MgAl2HfO6 (Imm2)

MgAl2HfO6 was built from SrAl2HfO6 (Imm2; itself made from LaAlO3 by substitution) by replacing Sr by Pb, then replacing Pb by Mg.

Method
Structure relaxed by PBE in the program Quantum ESPRESSO. Also run on that structure: the hybrid HSE06@PBE (GPAW). Relaxed separately: the machine-learned potential SevenNet-l3i5 and PBEsol (VASP).

Computing times, on virtual CPUs of a shared server
Method | k-points | One run
PBE (Quantum ESPRESSO) | 6×6×6 | 1.9 min on 2 CPUs
PBEsol (VASP) | 6×6×6 | not given
HSE06@PBE (GPAW) | 4×4×4 | not given
SevenNet-l3i5 | n/a | 1 s on 1 CPU
One run is the wall time to compute the 10-atom cell from scratch, at fixed geometry with those k-points, plus any analysis of its bands, orbitals and charges, which differs between methods.

Properties
Property | PBE | HSE06@PBE | SevenNet-l3i5 | PBEsol
Band gap (eV) | 3.98 | 5.72 | n/a | 3.93
Formation energy (eV/atom) | −2.966 | n/a | −2.990 | −3.123
Volume per atom (Å³) | 9.82 | n/a | 9.73 | 9.47
Harmonic-mean electron mass (m_e) | 0.857 | n/a | n/a | 1.003
Harmonic-mean hole mass (m_e) | 1.32 | n/a | n/a | 1.26

In PBE the gap is direct; the valence edge is mainly O p. In GPAW, PBE gives a harmonic-mean electron mass of 0.977 m_e.

Stability
At 0 K, SevenNet-l3i5 finds it unstable, with imaginary vibration at the zone centre (down to 106i cm⁻¹).

Structure
data_MgAl2HfO6
_symmetry_space_group_name_H-M 'Imm2'
_symmetry_Int_Tables_number 44
_cell_length_a 5.198
_cell_length_b 7.572
_cell_length_c 4.988
_cell_angle_alpha 90
_cell_angle_beta 90
_cell_angle_gamma 90
loop_
_atom_site_label
_atom_site_fract_x
_atom_site_fract_y
_atom_site_fract_z
O1 0.2456 0.3223 0.2469
O2 0.5 0 0.142
O3 0 0 0.3682
Al1 0 0.2419 0.4978
Mg1 0 0 0.9644
Hf1 0 0.5 0.0423

Hf has 5 O at 2.00 to 2.12 Å; Mg has 5 O at 2.01 to 2.18 Å; Al has 6 O at 1.88 to 2.08 Å.